Relaxed structures: WMoS4

In WMoS4, one W atom in 6 was replaced by Cr or Nb. All runs used one cell of 36 atoms, in which the atoms and the lattice relaxed.

Cr substituting for W in WMoS4 (P-3m1), 1 in 6, relaxed in rVV10 (doubtful):
{"group": "P31m", "cell": {"a": 5.553, "c": 24.837}, "sites": [["Cr", "1a", 0, 0, 0.1253], ["Mo", "1a", 0, 0, 0.6247], ["Mo", "2b", "1/3", "2/3", 0.6247], ["Mo", "3c", 0, 0.3334, 0.3744], ["S", "1a", 0, 0, 0.3109], ["S", "1a", 0, 0, 0.4379], ["S", "1a", 0, 0, 0.8117], ["S", "1a", 0, 0, 0.9395], ["S", "2b", "1/3", "2/3", 0.3107], ["S", "2b", "1/3", "2/3", 0.4379], ["S", "2b", "1/3", "2/3", 0.8117], ["S", "2b", "1/3", "2/3", 0.9396], ["S", "3c", 0, 0.3225, 0.1872], ["S", "3c", 0, 0.3225, 0.0634], ["S", "3c", 0, 0.3333, 0.6883], ["S", "3c", 0, 0.3333, 0.5611], ["W", "2b", "1/3", "2/3", 0.1253], ["W", "3c", 0, 0.3334, 0.8757]]}

Nb substituting for W in WMoS4 (P-3m1), 1 in 6, spin-polarized, relaxed in rVV10:
{"group": "P31m", "cell": {"a": 5.596, "c": 24.759}, "sites": [["Mo", "1a", 0, 0, 0.6249], ["Mo", "2b", "1/3", "2/3", 0.6249], ["Mo", "3c", 0, 0.3333, 0.3747], ["Nb", "1a", 0, 0, 0.1254], ["S", "1a", 0, 0, 0.3113], ["S", "1a", 0, 0, 0.4381], ["S", "1a", 0, 0, 0.8114], ["S", "1a", 0, 0, 0.9388], ["S", "2b", "1/3", "2/3", 0.3113], ["S", "2b", "1/3", "2/3", 0.4381], ["S", "2b", "1/3", "2/3", 0.8113], ["S", "2b", "1/3", "2/3", 0.9388], ["S", "3c", 0, 0.3333, 0.6883], ["S", "3c", 0, 0.3333, 0.5614], ["S", "3c", 0, 0.34, 0.1893], ["S", "3c", 0, 0.34, 0.0614], ["W", "2b", "1/3", "2/3", 0.1254], ["W", "3c", 0, 0.3333, 0.8751]]}
